Relaxed structures: HfWN2

Films of HfWN2 with (11-20) faces were cut to different thicknesses. Each has the bulk's composition, and bare surfaces. Indices refer to the conventional cell of the ordered crystal (P-6m2). The in-plane lattice was held at the bulk's, and all atoms relaxed.

The (11-20) surface of HfWN2 (P-6m2), 4.4 Å film, relaxed in PBE (VASP):
12
Lattice="5.7525 0 0 0 5.1366 0 0 0 15.9656" pbc="T T F"
Hf 2.876 4.006 6.494
N 1.379 2.591 6.55
N 4.373 2.591 6.55
W 0 1.147 6.804
Hf 2.876 1.603 7.983
W 0 3.641 7.983
N 1.545 5.021 7.983
N 4.207 5.021 7.983
W 0 1.147 9.161
N 1.379 2.591 9.416
N 4.373 2.591 9.416
Hf 2.876 4.006 9.472

The (11-20) surface of HfWN2 (P-6m2), 5.9 Å film, relaxed in PBE (VASP):
16
Lattice="5.7525 0 0 0 5.1366 0 0 0 17.4485" pbc="T T F"
Hf 2.876 3.881 6.236
N 1.39 2.53 6.628
N 4.362 2.53 6.628
W 0 1.223 7.258
N 1.623 5.044 7.462
N 4.13 5.044 7.462
W 0 3.835 7.677
Hf 2.876 1.595 8.008
Hf 2.876 4.163 9.441
W 0 1.267 9.771
N 1.623 2.476 9.986
N 4.13 2.476 9.986
W 0 3.791 10.191
N 1.39 5.098 10.82
N 4.362 5.098 10.82
Hf 2.876 1.313 11.212

The (11-20) surface of HfWN2 (P-6m2), 7.4 Å film, relaxed in PBE (VASP):
20
Lattice="5.7525 0 0 0 5.1366 0 0 0 18.9313" pbc="T T F"
Hf 2.876 4.018 6.444
N 1.352 2.599 6.507
N 4.401 2.599 6.507
W 0 1.12 6.713
Hf 2.876 1.632 7.887
W 0 3.551 7.937
N 1.371 5.117 7.981
N 4.381 5.117 7.981
W 0 0.837 9.466
N 1.351 2.558 9.466
N 4.402 2.558 9.466
Hf 2.876 4.18 9.466
Hf 2.876 1.632 11.044
W 0 3.551 10.994
N 1.371 5.117 10.951
N 4.381 5.117 10.951
W 0 1.12 12.219
N 1.352 2.599 12.424
N 4.401 2.599 12.424
Hf 2.876 4.018 12.488

The (11-20) surface of HfWN2 (P-6m2), 8.9 Å film, relaxed in PBE (VASP):
24
Lattice="5.7525 0 0 0 5.1366 0 0 0 20.4141" pbc="T T F"
Hf 2.876 4.018 6.424
N 1.355 2.598 6.502
N 4.398 2.598 6.502
W 0 1.113 6.729
Hf 2.876 1.635 7.859
W 0 3.558 7.928
N 1.358 5.13 7.997
N 4.395 5.13 7.997
Hf 2.876 4.212 9.428
W 0 0.857 9.492
N 1.346 2.554 9.475
N 4.406 2.554 9.475
W 0 3.425 10.923
N 1.346 5.122 10.939
N 4.406 5.122 10.939
Hf 2.876 1.643 10.986
N 1.358 2.562 12.417
N 4.395 2.562 12.417
W 0 0.99 12.487
Hf 2.876 4.203 12.556
W 0 3.682 13.685
N 1.355 0.03 13.912
N 4.398 0.03 13.912
Hf 2.876 1.449 13.99
